Relaxed structures: LaPtBi

One point defect at a time was put into LaPtBi: Pt-on-Bi antisite; Bi interstitial. The perfect cell has 24 atoms. Its lattice was held, and the atoms relaxed.

A neutral Pt-on-Bi antisite in LaPtBi (F-43m), 24-atom cell, relaxed in PBE (VASP):
{"group": "F-43m", "cell": {"a": 13.938}, "sites": [["Bi", "4b", 0, 0, 0.5], ["Bi", "24g", 0.0028, 0.25, 0.75], ["La", "4c", 0.25, 0.25, 0.25], ["La", "4d", 0.25, 0.25, 0.75], ["La", "24f", 0, 0, 0.2405], ["Pt", "4a", 0, 0, 0], ["Pt", "16e", 0.1239, 0.1239, 0.6239], ["Pt", "16e", 0.1306, 0.1306, 0.1306]]}

A neutral Bi interstitial in LaPtBi (F-43m), 24-atom cell, relaxed in PBE (VASP):
{"group": "F-43m", "cell": {"a": 13.938}, "sites": [["Bi", "4a", 0, 0, 0], ["Bi", "16e", 0.1228, 0.1228, 0.6228], ["Bi", "16e", 0.1302, 0.1302, 0.1302], ["La", "16e", 0.1236, 0.1236, 0.3764], ["La", "16e", 0.1297, 0.1297, 0.8703], ["Pt", "4c", 0.25, 0.25, 0.25], ["Pt", "4d", 0.25, 0.25, 0.75], ["Pt", "24f", 0, 0, 0.2512]]}
